Crystal record: Pb2NbSnO6 (P4mm)

Pb2NbSnO6 was derived from Pb2TiSnO6 (P4mm; itself made from PbTiO3 by substitution) by replacing Ti by Nb.

Method
PBEsol: plane-wave DFT (VASP), gave the structure
MACE-MPA-0: machine-learned potential, relaxed for itself

Computing times, on virtual CPUs of a shared server
Method | k-points | One run
PBEsol (VASP) | 8×8×4 | 3.6 min on 2 CPUs
MACE-MPA-0 | n/a | under 1 s on 1 CPU
One run is the wall time to compute the 10-atom cell from scratch, at fixed geometry with those k-points, plus any analysis of its bands, orbitals and charges, which differs between methods.

A machine-learned potential finds that this structure, once disturbed, distorts and gains at least 42 meV per atom. The density of states is a broadened average over interpolated bands, and can be 20% or more from the value at the Fermi level itself.

Properties
Method | Formation energy (eV/atom) | Volume per atom (Å³) | Density of states at E_F (states/eV per atom)
PBEsol | −1.791 | 14.49 | 0.17
MACE-MPA-0 | −1.838 | 15.56 | n/a

It has no band gap in PBEsol.

Stability
At 0 K, MACE-MPA-0 finds it unstable, with imaginary vibration at the zone centre (down to 104i cm⁻¹).

Structure
The crystal is tetragonal (P4mm). Its primitive cell in fractional coordinates:
a, b, c = 4.029, 4.029, 8.924 Å; α, β, γ = 90°, 90°, 90°
O 0 0.5 0.2454
O 0.5 0 0.2454
O 0.5 0.5 0.4806
O 0 0.5 0.7361
O 0.5 0 0.7361
O 0.5 0.5 0.0271
Nb 0.5 0.5 0.2778
Sn 0.5 0.5 0.8001
Pb 0 0 0.0698
Pb 0 0 0.5718